Relaxed structures: MnPd9Ag2

In MnPd9Ag2, one Pd atom in 18 (site 1 of 4) was replaced by Fe, Co or Cu. All runs used one cell of 24 atoms, in which the atoms and the lattice relaxed.

MnPd9Ag2 (P4/mmm), spin-polarized, relaxed in r2SCAN:
{"group": "P4/mmm", "cell": {"a": 3.928, "c": 11.848}, "sites": [["Ag", "2g", 0, 0, 0.3317], ["Mn", "1a", 0, 0, 0], ["Pd", "1c", 0.5, 0.5, 0], ["Pd", "2e", 0, 0.5, 0.5], ["Pd", "2h", 0.5, 0.5, 0.3303], ["Pd", "4i", 0, 0.5, 0.1615]]}

MnPd9Ag2 (P4/mmm), spin-polarized, relaxed in PBEsol:
{"group": "P4/mmm", "cell": {"a": 3.888, "c": 11.704}, "sites": [["Ag", "2g", 0, 0, 0.3311], ["Mn", "1a", 0, 0, 0], ["Pd", "1c", 0.5, 0.5, 0], ["Pd", "2e", 0, 0.5, 0.5], ["Pd", "2h", 0.5, 0.5, 0.33], ["Pd", "4i", 0, 0.5, 0.1605]]}

Fe substituting for Pd (site 1 of 4) in MnPd9Ag2 (P4/mmm), 1 in 18, spin-polarized, relaxed in r2SCAN:
{"group": "I4/mmm", "cell": {"a": 5.612, "c": 23.148}, "sites": [["Ag", "8g", 0, 0.5, 0.1647], ["Fe", "2a", 0, 0, 0], ["Mn", "4c", 0, 0.5, 0], ["Pd", "2b", 0, 0, 0.5], ["Pd", "4e", 0, 0, 0.1647], ["Pd", "4e", 0, 0, 0.3361], ["Pd", "8f", 0.25, 0.25, 0.25], ["Pd", "16m", 0.2458, 0.2458, 0.0778]]}

Fe substituting for Pd (site 1 of 4) in MnPd9Ag2 (P4/mmm), 1 in 18, spin-polarized, relaxed in PBEsol:
{"group": "I4/mmm", "cell": {"a": 5.518, "c": 23.153}, "sites": [["Ag", "8g", 0, 0.5, 0.1648], ["Fe", "2a", 0, 0, 0], ["Mn", "4c", 0, 0.5, 0], ["Pd", "2b", 0, 0, 0.5], ["Pd", "4e", 0, 0, 0.1646], ["Pd", "4e", 0, 0, 0.3358], ["Pd", "8f", 0.25, 0.25, 0.25], ["Pd", "16m", 0.2468, 0.2468, 0.0781]]}

Co substituting for Pd (site 1 of 4) in MnPd9Ag2 (P4/mmm), 1 in 18, spin-polarized, relaxed in r2SCAN:
{"group": "I4/mmm", "cell": {"a": 5.551, "c": 23.55}, "sites": [["Ag", "8g", 0, 0.5, 0.1649], ["Co", "2a", 0, 0, 0], ["Mn", "4c", 0, 0.5, 0], ["Pd", "2b", 0, 0, 0.5], ["Pd", "4e", 0, 0, 0.1646], ["Pd", "4e", 0, 0, 0.3358], ["Pd", "8f", 0.25, 0.25, 0.25], ["Pd", "16m", 0.2464, 0.2464, 0.0786]]}

Co substituting for Pd (site 1 of 4) in MnPd9Ag2 (P4/mmm), 1 in 18, spin-polarized, relaxed in PBEsol:
{"group": "I4/mmm", "cell": {"a": 5.49, "c": 23.29}, "sites": [["Ag", "8g", 0, 0.5, 0.1648], ["Co", "2a", 0, 0, 0], ["Mn", "4c", 0, 0.5, 0], ["Pd", "2b", 0, 0, 0.5], ["Pd", "4e", 0, 0, 0.1647], ["Pd", "4e", 0, 0, 0.3361], ["Pd", "8f", 0.25, 0.25, 0.25], ["Pd", "16m", 0.2466, 0.2466, 0.0783]]}

Cu substituting for Pd (site 1 of 4) in MnPd9Ag2 (P4/mmm), 1 in 18, spin-polarized, relaxed in r2SCAN:
{"group": "I4/mmm", "cell": {"a": 5.563, "c": 23.443}, "sites": [["Ag", "8g", 0, 0.5, 0.1649], ["Cu", "2a", 0, 0, 0], ["Mn", "4c", 0, 0.5, 0], ["Pd", "2b", 0, 0, 0.5], ["Pd", "4e", 0, 0, 0.1647], ["Pd", "4e", 0, 0, 0.3357], ["Pd", "8f", 0.25, 0.25, 0.25], ["Pd", "16m", 0.2467, 0.2467, 0.0788]]}

Cu substituting for Pd (site 1 of 4) in MnPd9Ag2 (P4/mmm), 1 in 18, spin-polarized, relaxed in PBEsol:
{"group": "I4/mmm", "cell": {"a": 5.504, "c": 23.206}, "sites": [["Ag", "8g", 0, 0.5, 0.1648], ["Cu", "2a", 0, 0, 0], ["Mn", "4c", 0, 0.5, 0], ["Pd", "2b", 0, 0, 0.5], ["Pd", "4e", 0, 0, 0.1646], ["Pd", "4e", 0, 0, 0.3358], ["Pd", "8f", 0.25, 0.25, 0.25], ["Pd", "16m", 0.2471, 0.2471, 0.0786]]}
